Computed properties of SrMgNI (P-3m1)

This crystal was modelled from SrCaNI (P-3m1) by replacing Ca by Mg.

How was it computed?
VASP relaxed the cell in r2SCAN, with PBE PAW potentials (N, Mg, Sr_sv, I), a 520 eV cutoff, Gaussian smearing of 0.02 eV. That geometry also served for the hybrid HSE06 (Quantum ESPRESSO). A copy was also relaxed with PBEsol (Quantum ESPRESSO).

Computing times, on virtual CPUs of a shared Intel Xeon server
Method | k-points | One run
r2SCAN (VASP) | 8×8×2 | not given
PBEsol (Quantum ESPRESSO) | 8×8×2 | 3 min on 1 CPU
MS2 (GPAW) | 8×8×2 | not given
TM (VASP) | 8×8×2 | not given
HSE06 (Quantum ESPRESSO) | 5×5×1 | 6.6 min on 6 CPUs
One run is the wall time to compute the 8-atom cell from scratch, at fixed geometry with those k-points, plus any analysis of its bands, orbitals and charges, which differs between methods.

Spin-orbit coupling is left out of the properties listed below, though the crystal holds I. The formation energy's elemental references include the I2 molecule.

What does the calculation predict?
Property | Method and value
Band gap (eV) | r2SCAN gives 1.55, HSE06 gives 1.98, PBEsol gives 1.18
Formation energy (eV/atom) | r2SCAN gives −1.024, PBEsol gives −0.960
Volume per atom (Å³) | r2SCAN gives 21.98, PBEsol gives 21.38
Harmonic-mean electron mass (m_e) | r2SCAN gives 0.232

In r2SCAN the valence edge is mainly N p; the conduction edge is mainly Mg s and N s.

What is known of its stability?
At 0 K, r2SCAN finds no imaginary vibration at the zone centre.

Where are the atoms?
The crystal is trigonal (P-3m1). Its primitive cell in JSON:
{"lattice_angstrom": [[3.7498, 0.0, 0.0], [-1.8749, 3.2474, 0.0], [0.0, 0.0, 14.4427]], "species": ["N", "N", "Mg", "Mg", "Sr", "Sr", "I", "I"], "fractional": [[0.0, 0.0, 0.0], [0.0, 0.0, 0.5], [0.3333, 0.6667, 0.4343], [0.6667, 0.3333, 0.5657], [0.3333, 0.6667, 0.0953], [0.6667, 0.3333, 0.9047], [0.3333, 0.6667, 0.7205], [0.6667, 0.3333, 0.2795]]}